Relaxed structures: Ga3AlO6

In Ga3AlO6 at 4 GPa, every Al atom was replaced by Sc or In. Each began in the structure of Ga3AlO6, and the atoms and the lattice relaxed at 4 GPa within its symmetry.

Ga3ScO6 (Cm), at 4 GPa, relaxed in PBE (VASP):
{"group": "Cm", "cell": {"a": 11.194, "b": 3.069, "c": 6.493, "beta": 105.68}, "sites": [["Ga", "2a", 0.1235, 0, 0.8249], ["Ga", "2a", 0.1526, 0.5, 0.3455], ["Ga", "2a", 0.347, 0, 0.6733], ["O", "2a", 0.0233, 0.5, 0.7871], ["O", "2a", 0.1553, 0, 0.5388], ["O", "2a", 0.2054, 0, 0.1318], ["O", "2a", 0.3022, 0.5, 0.8478], ["O", "2a", 0.3376, 0.5, 0.4708], ["O", "2a", 0.4847, 0, 0.2087], ["Sc", "2a", 0.3684, 0.5, 0.1714]]}

Ga3InO6 (Cm), at 4 GPa, relaxed in PBE (VASP):
{"group": "Cm", "cell": {"a": 11.364, "b": 3.129, "c": 6.552, "beta": 105.94}, "sites": [["Ga", "2a", 0.117, 0, 0.8265], ["Ga", "2a", 0.1515, 0.5, 0.363], ["Ga", "2a", 0.3471, 0, 0.6776], ["In", "2a", 0.3664, 0.5, 0.1693], ["O", "2a", 0.0223, 0.5, 0.7749], ["O", "2a", 0.1569, 0, 0.5494], ["O", "2a", 0.2044, 0, 0.1207], ["O", "2a", 0.3112, 0.5, 0.8405], ["O", "2a", 0.331, 0.5, 0.4687], ["O", "2a", 0.4921, 0, 0.2095]]}
